Relaxed structures: ZrTiN2

Films of ZrTiN2 with (110) faces were cut to different thicknesses. Each has the bulk's composition, and bare surfaces. Indices refer to the conventional cell of the ordered crystal (P4/mmm). On the cubic axes of the simpler crystal in which Ti and Zr aren't told apart, (110) is of the type {100}. The in-plane lattice was held at the bulk's, and all atoms relaxed.

The (110) surface of ZrTiN2 (P4/mmm), 4.5 Å film, relaxed in PBE (Quantum ESPRESSO):
8
Lattice="4.4369 0 0 0 4.4549 0 0 0 15.2283" pbc="T T F"
N 0 0 6.536
Zr 0 2.227 6.518
N 2.218 2.227 6.486
Ti 2.218 0 6.676
Ti 2.218 2.227 8.552
Zr 0 0 8.71
N 2.218 0 8.742
N 0 2.227 8.693

The (110) surface of ZrTiN2 (P4/mmm), 11.1 Å film, relaxed in PBE (Quantum ESPRESSO):
20
Lattice="4.4369 0 0 0 4.4549 0 0 0 21.9134" pbc="T T F"
N 0 0 6.438
N 2.218 2.227 6.523
Zr 0 2.227 6.562
Ti 2.218 0 6.721
Zr 0 0 8.743
N 0 2.227 8.696
N 2.218 0 8.772
Ti 2.218 2.227 8.754
N 0 0 10.957
Ti 2.218 0 10.957
Zr 0 2.227 10.957
N 2.218 2.227 10.957
N 2.218 0 13.142
Zr 0 0 13.171
N 0 2.227 13.217
Ti 2.218 2.227 13.159
Ti 2.218 0 15.193
Zr 0 2.227 15.351
N 2.218 2.227 15.391
N 0 0 15.475
